Relaxed structures: In3GaBi4

Films of In3GaBi4 with (001) faces were cut to different thicknesses. Each has the bulk's composition, and bare surfaces. The in-plane lattice was held at the bulk's, and all atoms relaxed.

In3GaBi4 (I-42m), relaxed in PBEsol (VASP):
{"group": "I-42m", "cell": {"a": 6.818, "c": 9.771}, "sites": [["Bi", "8i", 0.2363, 0.2363, 0.1948], ["Ga", "2a", 0, 0, 0], ["In", "2b", 0, 0, 0.5], ["In", "4c", 0, 0.5, 0]]}

The (001) surface of In3GaBi4 (I-42m), 4.9 Å film, relaxed in PBEsol (VASP):
8
Lattice="6.8181 0 0 0 6.8181 0 0 0 16.8074" pbc="T T F"
Bi 5.029 1.62 6.58
Bi 1.789 5.198 6.58
In 0 0 8.404
Ga 3.409 0 8.404
In 0 3.409 8.404
In 3.409 3.409 8.404
Bi 1.789 1.62 10.227
Bi 5.029 5.198 10.227

The (001) surface of In3GaBi4 (I-42m), 9.8 Å film, relaxed in PBEsol (VASP):
16
Lattice="6.8181 0 0 0 6.8181 0 0 0 21.6927" pbc="T T F"
Bi 5.012 1.603 6.644
Bi 1.806 5.215 6.644
In 0 0 8.407
Ga 3.409 0 8.425
In 0 3.409 8.368
In 3.409 3.409 8.407
Bi 1.79 1.619 10.322
Bi 5.028 5.199 10.322
Bi 5.199 1.79 11.37
Bi 1.619 5.028 11.37
In 0 0 13.285
In 3.409 0 13.325
Ga 0 3.409 13.267
In 3.409 3.409 13.285
Bi 1.603 1.806 15.049
Bi 5.215 5.012 15.049

The (001) surface of In3GaBi4 (I-42m), 14.7 Å film, relaxed in PBEsol (VASP):
24
Lattice="6.8181 0 0 0 6.8181 0 0 0 26.5781" pbc="T T F"
Bi 5.01 1.601 6.622
Bi 1.808 5.217 6.622
In 0 0 8.402
Ga 3.409 0 8.422
In 0 3.409 8.36
In 3.409 3.409 8.402
Bi 1.788 1.621 10.32
Bi 5.03 5.197 10.32
Bi 5.208 1.799 11.393
Bi 1.61 5.019 11.393
In 0 0 13.289
In 3.409 0 13.289
Ga 0 3.409 13.289
In 3.409 3.409 13.289
Bi 1.61 1.799 15.185
Bi 5.208 5.019 15.185
Bi 5.03 1.621 16.258
Bi 1.788 5.197 16.258
In 0 0 18.176
Ga 3.409 0 18.156
In 0 3.409 18.218
In 3.409 3.409 18.176
Bi 1.808 1.601 19.956
Bi 5.01 5.217 19.956
